Relaxed structures: MnFe2Ni3

The amount of Cu in MnFe2Ni3 was varied, by putting it in place of one Ni atom (site 3 of 4) in cells of 24 and 12 atoms. In each cell the atoms and the lattice relaxed.

MnFe2Ni3 (P4/mmm), spin-polarized, relaxed in PBEsol:
{"group": "P4/mmm", "cell": {"a": 2.45, "c": 21.306}, "sites": [["Fe", "2g", 0, 0, 0.0835], ["Fe", "2g", 0, 0, 0.2504], ["Mn", "2g", 0, 0, 0.417], ["Ni", "1c", 0.5, 0.5, 0], ["Ni", "1d", 0.5, 0.5, 0.5], ["Ni", "2h", 0.5, 0.5, 0.1671], ["Ni", "2h", 0.5, 0.5, 0.3347]]}

Cu substituting for Ni (site 3 of 4) in MnFe2Ni3 (P4/mmm), 8.33% Cu, spin-polarized, relaxed in PBEsol:
{"group": "I4/mmm", "cell": {"a": 3.46, "c": 42.861}, "sites": [["Cu", "2a", 0, 0, 0], ["Fe", "8g", 0, 0.5, 0.0428], ["Fe", "8g", 0, 0.5, 0.1258], ["Mn", "8g", 0, 0.5, 0.2087], ["Ni", "2b", 0, 0, 0.5], ["Ni", "4e", 0, 0, 0.0843], ["Ni", "4e", 0, 0, 0.1678], ["Ni", "4e", 0, 0, 0.25], ["Ni", "4e", 0, 0, 0.3321], ["Ni", "4e", 0, 0, 0.4157]]}

Cu substituting for Ni (site 3 of 4) in MnFe2Ni3 (P4/mmm), 16.7% Cu, spin-polarized, relaxed in PBEsol:
12
Lattice="2.4521 0 0 0 2.4521 0 0 0 21.4589" pbc="T T T"
Cu 1.226 1.226 0
Fe 0 0 1.874
Ni 1.226 1.226 3.639
Fe 0 0 5.417
Ni 1.226 1.226 7.212
Mn 0 0 8.964
Ni 1.226 1.226 10.729
Mn 0 0 12.495
Ni 1.226 1.226 14.247
Fe 0 0 16.042
Ni 1.226 1.226 17.82
Fe 0 0 19.585
